Relaxed structures: Na2LaNdO4

In Na2LaNdO4, every Na atom was replaced by Li, K or Ag. Each began in the structure of Na2LaNdO4, and the atoms and the lattice relaxed within its symmetry.

Na2LaNdO4 (I-4m2), spin-polarized, relaxed in PBEsol (VASP):
{"group": "I-4m2", "cell": {"a": 4.729, "c": 11.057}, "sites": [["La", "2a", 0, 0, 0], ["Na", "2b", 0, 0, 0.5], ["Na", "2d", 0, 0.5, 0.75], ["Nd", "2c", 0, 0.5, 0.25], ["O", "4e", 0, 0, 0.2218], ["O", "4f", 0, 0.5, 0.0367]]}

Ag2LaNdO4 (I-4m2), held on the lattice of Na2LaNdO4, spin-polarized, relaxed in PBEsol (VASP):
{"group": "I-4m2", "cell": {"a": 4.725, "c": 11.098}, "sites": [["Ag", "2b", 0, 0, 0.5], ["Ag", "2d", 0, 0.5, 0.75], ["La", "2a", 0, 0, 0], ["Nd", "2c", 0, 0.5, 0.25], ["O", "4e", 0, 0, 0.2176], ["O", "4f", 0, 0.5, 0.044]]}
